Crystal record: La2Zn5Ga3 (P-4m2)

The starting structure is a calculated one from the Alexandria database (agm003343424).

How was it computed?
The DFT code relaxed the cell in r2SCAN, with the DFT code's soft PAW datasets, plane waves to 500 eV, Gaussian smearing of 0.1 eV. A copy was also relaxed with the hybrid HSE06 and PBEsol.

Computing times, on virtual CPUs of a shared AMD EPYC server
Method | k-points | One run
r2SCAN | 7×7×3 | 49 s on 1 CPU
PBEsol | 7×7×3 | 26 s on 1 CPU
r2SCAN+SOC | 7×7×3 | 48 s on 2 CPUs
HSE06 | 7×7×3 | 50 s on 6 CPUs
One run is the wall time to compute the 10-atom cell from scratch, at fixed geometry with those k-points, plus any analysis of its bands, orbitals and charges, which differs between methods.

r2SCAN: This metal's shear constants change too much with the k-mesh or smearing to give. HSE06 tends to make a metal's bands too wide and its moments too large, so a GGA is often nearer to measurement. The density of states is a broadened average over interpolated bands, and can be 20% or more from the value at the Fermi level itself.

Where are the atoms?
data_La2Zn5Ga3
_symmetry_space_group_name_H-M 'P-4m2'
_symmetry_Int_Tables_number 115
_cell_length_a 4.301
_cell_length_b 4.301
_cell_length_c 10.545
_cell_angle_alpha 90
_cell_angle_beta 90
_cell_angle_gamma 90
loop_
_atom_site_label
_atom_site_fract_x
_atom_site_fract_y
_atom_site_fract_z
Zn1 0 0 0
Zn2 0.5 0.5 0
Zn3 0.5 0.5 0.5
Zn4 0.5 0 0.125
Ga1 0 0 0.5
Ga2 0.5 0 0.3612
La1 0 0.5 0.2489

What does the calculation predict?
Property | Method and value
Formation energy (eV/atom) | r2SCAN gives −0.509, HSE06 gives −0.501, PBEsol gives −0.461
Volume per atom (Å³) | r2SCAN gives 19.51, HSE06 gives 19.96, PBEsol gives 18.97
Bulk modulus (GPa) | r2SCAN gives 78, HSE06 gives 72, PBEsol gives 80
Density of states at E_F (states/eV per atom) | r2SCAN gives 0.33, HSE06 gives 0.29, PBEsol gives 0.36
Highest phonon at Γ (cm⁻¹) | HSE06 gives 215, PBEsol gives 224

It has no band gap in r2SCAN. It has none in HSE06 either. With 10×10×4 k-points in place of 7×7×3, r2SCAN gives a density of states at E_F of 0.37 states/eV per atom.

What is known of its stability?
At 0 K, PBEsol finds no imaginary vibration at the zone centre.